ErSmFe17 (R3m)

The starting structure is Materials Project mp-1219100.

Method
VASP relaxed the atoms and the lattice in PBE, with PBE PAW potentials (Fe_pv, Sm_3, Er_3), a 520 eV cutoff, Gaussian smearing of 0.1 eV and 4×4×4 k-points along the computed cell's own vectors. The spins are collinear and spin–orbit coupling is left out, so no moment has an orbital part. An atom's moment is the part within a sphere round it, so the atoms' moments needn't add up to the cell's. In a test, such moments on V to Ni lay typically 0.2 to 0.4 μB from measured ordered moments.

Computing times, on virtual CPUs of a shared server
Method | k-points | Work | Runs | Total CPU time
PBE (VASP) | 4×4×4 | 1 cell of 19 atoms, relaxed | 2 | 76 min
A total includes any relaxation, mostly from another method's geometry, and further runs for band edges, spin states, other properties or references, whose cells and meshes can differ.

The 4f electrons of Sm are frozen in the core, as in Sm³⁺, so no computed moment includes theirs. By Hund's rules the free ion has 0.71 μB, from spin and orbit together, and a crystal's field can lower that. The 4f electrons of Er are frozen in the core, as in Er³⁺, so no computed moment includes theirs. By Hund's rules the free ion has 9 μB, from spin and orbit together, and a crystal's field can lower that. The PBE formation energy is against the pure elements, each relaxed by the same method, and has no fitted corrections. In a test on known compounds, such values lay typically 0.05 eV per atom from measured enthalpies, and over 0.18 in one case of ten. It doesn't show whether the crystal is stable against other compounds.

Results
Net spin moment of the 19-atom cell, without the 4f electrons of Sm and Er: PBE gives 38.52 μB
Formation energy: PBE gives 0.004 eV/atom
Volume: PBE gives 13.49 Å³ per atom

In PBE the state given has antiparallel spins that don't cancel, and no gap or one of under 0.1 eV. Its spins started with sizes of 3 μB on Fe. The crystal was relaxed from a start with parallel spins. No other order was tried, so the true one is left open. The relaxation kept the symmetry of the atoms and their starting spins. Any distortions of under 0.02 Å were then averaged out.

Structure
The crystal is trigonal, R3m (No. 160, hexagonal axes), with a = 8.452 Å, c = 12.425 Å. These and the sites are of the conventional cell, and the computed one has 19 atoms.

Element | Site | Position | Spin moment in PBE, without the 4f electrons of Sm and Er (μB)
Fe | 9b | 0.1671, 0.3342, 0.1758 | 2.28
Fe | 9b | 0.5003, 0.0006, 0.1579 | 2.26
Fe | 9b | 0.3342, 0.1671, 0.1664 | 2.09
Fe | 18c | 0.3716, 0.0372, 0.3332 | 2.46
Fe | 3a | 0, 0, 0.9033 | 2.66
Fe | 3a | 0, 0, 0.0957 | 2.66
Sm | 3a | 0, 0, 0.3409 | −0.28
Er | 3a | 0, 0, 0.6604 | −0.46